Orthorhombic W3MoO12 from first principles

The starting structure is that of WO3 (P4/nmm), with 1/4 of the W replaced by Mo in one ordered arrangement.

How was it computed?
PBEsol: plane-wave DFT, gave the structure
HSEsol: hybrid DFT, at the PBEsol geometry
CHGNet 0.3.0: machine-learned potential, relaxed for itself

Computing times, on virtual CPUs of a shared Intel Xeon (Granite Rapids) server
Method | k-points | One run
PBEsol | 6×3×8 | 1.8 min on 2 CPUs
r2SCAN | 6×3×8 | 1.9 min on 1 CPU
HSEsol | 4×2×5 | 7 min on 2 CPUs
CHGNet 0.3.0 | n/a | under 1 s on 1 CPU
One run is the wall time to compute the 16-atom cell from scratch, at fixed geometry with those k-points, plus any analysis of its bands, orbitals and charges, which differs between methods.

Spin-orbit coupling is left out of the properties listed below, though the crystal holds W.

Where are the atoms?
The crystal is orthorhombic (Pmm2). Its primitive cell in POSCAR format:
W3MoO12
1.0
5.3025 0 0
0 10.6048 0
0 0 3.9544
O Mo W
12 1 3
Direct
0 0 0.5093
0.5 0.7492 0.4893
0.25 0.8748 0.9994
0.75 0.8748 0.9994
0.75 0.1252 0.9994
0.25 0.1252 0.9994
0 0.5 0.5076
0.5 0.2508 0.4893
0.2494 0.3755 0.0004
0.7506 0.3755 0.0004
0.7506 0.6245 0.0004
0.2494 0.6245 0.0004
0 0.5 0.0741
0 0 0.0662
0.5 0.7494 0.9325
0.5 0.2506 0.9325

Mo has 6 O at 1.71 to 2.24 Å; W has 6 O at 1.75 to 2.20 Å.

What does the calculation predict?
Property | Method and value
Band gap (eV) | PBEsol gives 0.35, HSEsol gives 1.40
Formation energy (eV/atom) | PBEsol gives −2.139
Volume per atom (Å³) | PBEsol gives 13.90, CHGNet 0.3.0 gives 14.48

In PBEsol the gap is nearly direct; the valence edge is mainly O p; the conduction edge is mainly W d and Mo d.

What is known of its stability?
At 0 K, CHGNet 0.3.0 finds it unstable, with imaginary vibration at the zone centre (down to 86i cm⁻¹).